Relaxed structures: Al2Te2ClI

In Al2Te2ClI, a fraction x of the Cl atoms was replaced by Br. Every composition used one cell of 12 atoms with 2 of these sites, and the atoms and the lattice relaxed.

Al2Te2ClI (P1), relaxed in rVV10 (our DFT code):
12
Lattice="-0.4905 -4.1223 6.3047 0.4895 -4.1241 -6.3059 7.9359 2.0626 0.2691" pbc="T T T"
Al 0.615 -4.125 -6.118
I 3.921 -4.122 -3.935
Cl 1.773 -4.124 -1.167
Te 5.697 -2.06 -0.883
Al 0.125 -4.124 0.188
Al 5.427 -4.122 0.827
Al 5.427 0.001 0.827
Te -0.14 -6.186 1.895
Te -0.139 -2.062 1.895
I 3.431 -4.121 2.37
Cl 1.283 -4.123 5.138
Te 5.207 -2.06 5.422

Al2Te2ClI (P1), relaxed in vdW-DF3-opt1 (Quantum ESPRESSO):
12
Lattice="-0.5086 -4.0699 6.3205 0.5068 -4.0719 -6.3219 7.7868 2.0372 0.236" pbc="T T T"
Al 0.642 -4.073 -6.125
I 3.848 -4.068 -3.969
Cl 1.769 -4.073 -1.169
Te 5.578 -2.033 -0.899
Al 0.134 -4.072 0.196
Al 5.309 -4.069 0.797
Al 5.31 0.002 0.798
Te -0.138 -6.107 1.889
Te -0.138 -2.037 1.89
I 3.34 -4.067 2.352
Cl 1.262 -4.072 5.152
Te 5.071 -2.032 5.422

Al2Te2ClI (P1), relaxed in HSE06+D3(BJ) (our DFT code):
12
Lattice="-0.4766 -4.0211 6.1936 0.4799 -4.0196 -6.1924 7.7655 2.007 0.2654" pbc="T T T"
Al 0.599 -4.018 -5.989
I 3.835 -4.025 -3.89
Cl 1.747 -4.02 -1.128
Te 5.591 -2.013 -0.883
Al 0.12 -4.019 0.204
Al 5.32 -4.023 0.799
Al 5.318 -0.002 0.798
Te 7.61 -4.022 2.153
Te 7.608 -0.002 2.152
I 3.356 -4.026 2.303
Cl 1.268 -4.021 5.065
Te 5.113 -2.014 5.31

Al4Te4BrClI2 (P1), relaxed in vdW-DF3-opt1 (Quantum ESPRESSO):
12
Lattice="-0.5639 -4.0707 6.4419 0.5666 -4.0729 -6.4432 7.7804 2.0333 0.1678" pbc="T T T"
Al 0.692 -4.065 -6.253
I 3.911 -4.076 -4.126
Br 1.866 -4.073 -1.259
Te 5.532 -2.056 -0.924
Al 0.109 -4.078 0.211
Al 5.302 0 0.75
Al 5.283 -4.078 0.797
Te -0.127 -6.114 1.906
Te -0.132 -2.029 1.891
I 3.358 -4.076 2.413
Cl 1.171 -4.061 5.234
Te 4.973 -2.021 5.514

Al4Te4BrClI2 (P1), relaxed in HSE06+D3(BJ) (our DFT code):
12
Lattice="-0.5002 -4.0135 6.2901 0.5375 -4.0238 -6.2935 7.7582 1.9736 0.2198" pbc="T T T"
Al 0.647 -4.006 -6.092
I 3.891 -4.079 -4.036
Br 1.866 -3.983 -1.2
Te 5.576 -2.065 -0.903
Al 0.114 -4.014 0.226
Al 5.315 -4.061 0.804
Al 5.315 -0.037 0.754
Te 7.627 -4.052 2.125
Te 7.6 -0.018 2.112
I 3.391 -4.072 2.365
Cl 1.21 -3.974 5.128
Te 5.055 -2.024 5.385

Al2Te2BrI (P1), relaxed in rVV10 (our DFT code):
12
Lattice="-0.6438 -4.1281 6.5934 0.6448 -4.1296 -6.5942 7.8751 2.0635 0.0841" pbc="T T T"
Al 0.733 -4.129 -6.41
I 4.078 -4.131 -4.183
Br 1.82 -4.127 -1.339
Te 5.535 -6.194 -0.954
Te 5.534 -2.066 -0.953
Al 0.089 -4.129 0.183
Al 5.35 -4.13 0.765
Al 5.35 -0.001 0.765
Te -0.099 -6.193 1.901
Te -0.099 -2.064 1.901
I 3.434 -4.13 2.41
Br 1.176 -4.126 5.255

Al2Te2BrI (P1), relaxed in vdW-DF3-opt1 (Quantum ESPRESSO):
12
Lattice="-0.6455 -4.0766 6.5819 0.6472 -4.0784 -6.5829 7.7536 2.0372 0.0696" pbc="T T T"
Al 0.744 -4.078 -6.388
I 4.003 -4.082 -4.197
Br 1.817 -4.073 -1.323
Te 5.453 -6.119 -0.962
Te 5.452 -2.041 -0.962
Al 0.098 -4.077 0.194
Al 5.256 -4.08 0.741
Al 5.256 -0.002 0.742
Te -0.104 -6.116 1.896
Te -0.105 -2.038 1.896
I 3.357 -4.082 2.385
Br 1.171 -4.072 5.259
